Relaxed structures: Cd2SeTe

The amount of Ga in Cd2SeTe was varied, by putting it in place of one Cd atom (next to 1 Se and 5 Te) in cells of 32, 16 and 8 atoms. In each cell the atoms and the lattice relaxed.

Cd2SeTe (P4/nmm), relaxed in LDA (GPAW):
{"group": "P4/nmm", "origin": 2, "cell": {"a": 4.064, "c": 11.525}, "sites": [["Cd", "2c", 0.25, 0.25, 0.3836], ["Cd", "2c", 0.25, 0.25, 0.8607], ["Se", "2c", 0.25, 0.25, 0.619], ["Te", "2c", 0.25, 0.25, 0.1295]]}

Ga substituting for Cd (next to 1 Se and 5 Te) in Cd2SeTe (P4/nmm), 6.25% Ga, relaxed in r2SCAN+rVV10 (VASP):
{"group": "I4mm", "cell": {"a": 8.263, "c": 23.665}, "sites": [["Cd", "2a", 0, 0, 0.3117], ["Cd", "2a", 0, 0, 0.5715], ["Cd", "2a", 0, 0, 0.8083], ["Cd", "4b", 0, 0.5, 0.0698], ["Cd", "4b", 0, 0.5, 0.3073], ["Cd", "8c", 0.2488, 0.2488, 0.6916], ["Cd", "8c", 0.2497, 0.2497, 0.9284], ["Ga", "2a", 0, 0, 0.0834], ["Se", "2a", 0, 0, 0.1886], ["Se", "2a", 0, 0, 0.6921], ["Se", "4b", 0, 0.5, 0.1901], ["Se", "8c", 0.2451, 0.2451, 0.3079], ["Te", "2a", 0, 0, 0.4402], ["Te", "2a", 0, 0, 0.9305], ["Te", "4b", 0, 0.5, 0.434], ["Te", "8c", 0.2418, 0.2418, 0.0649]]}

Ga substituting for Cd (next to 1 Se and 5 Te) in Cd2SeTe (P4/nmm), 6.25% Ga, relaxed in rev-vdW-DF2 (VASP):
{"group": "I4mm", "cell": {"a": 8.304, "c": 23.729}, "sites": [["Cd", "2a", 0, 0, 0.3117], ["Cd", "2a", 0, 0, 0.572], ["Cd", "2a", 0, 0, 0.8091], ["Cd", "4b", 0, 0.5, 0.0691], ["Cd", "4b", 0, 0.5, 0.3072], ["Cd", "8c", 0.2491, 0.2491, 0.6914], ["Cd", "8c", 0.2498, 0.2498, 0.9289], ["Ga", "2a", 0, 0, 0.0819], ["Se", "2a", 0, 0, 0.1886], ["Se", "2a", 0, 0, 0.6922], ["Se", "4b", 0, 0.5, 0.1896], ["Se", "8c", 0.2457, 0.2457, 0.3085], ["Te", "2a", 0, 0, 0.4401], ["Te", "2a", 0, 0, 0.9325], ["Te", "4b", 0, 0.5, 0.4343], ["Te", "8c", 0.2427, 0.2427, 0.0641]]}

Ga substituting for Cd (next to 1 Se and 5 Te) in Cd2SeTe (P4/nmm), 12.5% Ga, relaxed in r2SCAN+rVV10 (VASP):
16
Lattice="-4.1241 0 -4.1241 4.1241 0 -4.1241 0 -11.8085 0" pbc="T T T"
Ga 0 -9.879 -7.217
Se 0 -7.329 -7.217
Cd 0 -4.427 -7.217
Te 0 -1.485 -7.217
Te -2.062 -10.263 -5.155
Te 2.062 -10.263 -5.155
Cd -2.062 -7.288 -5.155
Cd 2.062 -7.288 -5.155
Se -2.062 -4.552 -5.155
Se 2.062 -4.552 -5.155
Cd -2.062 -1.692 -5.155
Cd 2.062 -1.692 -5.155
Cd 0 -10.246 -3.093
Se 0 -7.348 -3.093
Cd 0 -4.578 -3.093
Te 0 -1.584 -3.093

Ga substituting for Cd (next to 1 Se and 5 Te) in Cd2SeTe (P4/nmm), 12.5% Ga, relaxed in rev-vdW-DF2 (VASP):
16
Lattice="-4.1411 0 -4.1411 4.1411 0 -4.1411 0 -11.8837 0" pbc="T T T"
Ga 0 -9.947 -7.247
Se 0 -7.364 -7.247
Cd 0 -4.449 -7.247
Te 0 -1.473 -7.247
Te -2.071 -10.339 -5.176
Te 2.071 -10.339 -5.176
Cd -2.071 -7.341 -5.176
Cd 2.071 -7.341 -5.176
Se -2.071 -4.576 -5.176
Se 2.071 -4.576 -5.176
Cd -2.071 -1.697 -5.176
Cd 2.071 -1.697 -5.176
Cd 0 -10.313 -3.106
Se 0 -7.408 -3.106
Cd 0 -4.615 -3.106
Te 0 -1.595 -3.106

Ga substituting for Cd (next to 1 Se and 5 Te) in Cd2SeTe (P4/nmm), 25% Ga, relaxed in r2SCAN+rVV10 (VASP):
8
Lattice="-4.0934 0 0 0 0 -4.0934 0 -11.8502 0" pbc="T T T"
Ga 0 -9.987 -3.07
Se 0 -7.395 -3.07
Cd 0 -4.502 -3.07
Te 0 -1.561 -3.07
Te -2.047 -10.331 -1.023
Cd -2.047 -7.329 -1.023
Se -2.047 -4.604 -1.023
Cd -2.047 -1.691 -1.023

Ga substituting for Cd (next to 1 Se and 5 Te) in Cd2SeTe (P4/nmm), 25% Ga, relaxed in rev-vdW-DF2 (VASP):
8
Lattice="-4.1174 0 0 0 0 -4.1174 0 -11.8846 0" pbc="T T T"
Ga 0 -10.04 -3.088
Se 0 -7.409 -3.088
Cd 0 -4.517 -3.088
Te 0 -1.548 -3.088
Te -2.059 -10.373 -1.029
Cd -2.059 -7.356 -1.029
Se -2.059 -4.602 -1.029
Cd -2.059 -1.694 -1.029

Ga substituting for Cd (next to 1 Se and 5 Te) in Cd2SeTe (P4/nmm), 25% Ga, relaxed in LDA (GPAW):
8
Lattice="-4.0204 0 0 0 0 -4.0204 0 -11.5208 0" pbc="T T T"
Ga 0 -9.801 -3.015
Se 0 -7.186 -3.015
Cd 0 -4.392 -3.015
Te 0 -1.475 -3.015
Te -2.01 -10.052 -1.005
Cd -2.01 -7.13 -1.005
Se -2.01 -4.435 -1.005
Cd -2.01 -1.613 -1.005
